Crystal record: Sr3Bi2 (R-3c)

Sr3Bi2 was built from Sr3Bi2 (R-3; itself a constructed crystal) by relaxing it anew from a structure of space group R-3c.

Method
Our DFT code relaxed the cell in r2SCAN, with our DFT code's soft PAW datasets, plane waves to 500 eV, Gaussian smearing of 0.02 eV. That geometry also served for LAK (VASP). A copy was also relaxed with PBEsol (our DFT code) and the machine-learned potential PET-MAD-S 1.6.

Computing times, on virtual CPUs of a shared AMD EPYC server
Method | k-points | One run
r2SCAN (our DFT code) | 3×3×3 | 42 s on 1 CPU
r2SCAN (VASP) | 3×3×3 | not given
PBEsol (our DFT code) | 3×3×3 | 32 s on 1 CPU
LAK (VASP) | 3×3×3 | not given
MS1 (VASP) | 3×3×3 | not given
HSE06 (VASP) | 2×2×2 | not given
HSEsol (our DFT code) | 2×2×2 | 76 s on 1 CPU
PET-MAD-S 1.6 | n/a | under 1 s on 1 CPU
One run is the wall time to compute the 10-atom cell from scratch, at fixed geometry with those k-points, plus any analysis of its bands, orbitals and charges, which differs between methods. Semilocal runs correct the energies, forces and stresses of HSE06 (VASP) and HSEsol (our DFT code) for a coarse k-mesh, and a single run's time leaves them out.

Spin-orbit coupling is left out of the properties listed below, though the crystal holds Bi.

Structure
The crystal is trigonal (R-3c). Its primitive cell in fractional coordinates:
a, b, c = 8.805, 8.805, 8.805 Å; α, β, γ = 58.26°, 58.26°, 58.26°
Sr 0.0377 0.4623 0.75
Sr 0.9623 0.5377 0.25
Sr 0.75 0.0377 0.4623
Sr 0.25 0.9623 0.5377
Sr 0.4623 0.75 0.0377
Sr 0.5377 0.25 0.9623
Bi 0.6414 0.6414 0.6414
Bi 0.3586 0.3586 0.3586
Bi 0.8586 0.8586 0.8586
Bi 0.1414 0.1414 0.1414

Properties
Property | r2SCAN | PBEsol | PET-MAD-S 1.6 | LAK
Band gap (eV) | 0.97 | 0.54 | n/a | 0.80
Formation energy (eV/atom) | −1.041 | −0.834 | −1.032 | n/a
Volume per atom (Å³) | 46.35 | 44.75 | 45.72 | n/a
Bulk modulus (GPa) | n/a | 24 | 27 | n/a
Harmonic-mean electron mass (m_e) | 0.147 | 0.104 | n/a | n/a
Harmonic-mean hole mass (m_e) | 0.35 | 0.22 | n/a | n/a
Shear modulus (GPa) | n/a | 8 | 14 | n/a

In r2SCAN the gap is direct; the valence edge is mainly Bi p; the conduction edge is mainly Sr s and Bi s.

Stability
At 0 K, PBEsol finds no imaginary vibration at the zone centre. In r2SCAN another structure, of space group R-3, lies 79 meV/atom lower.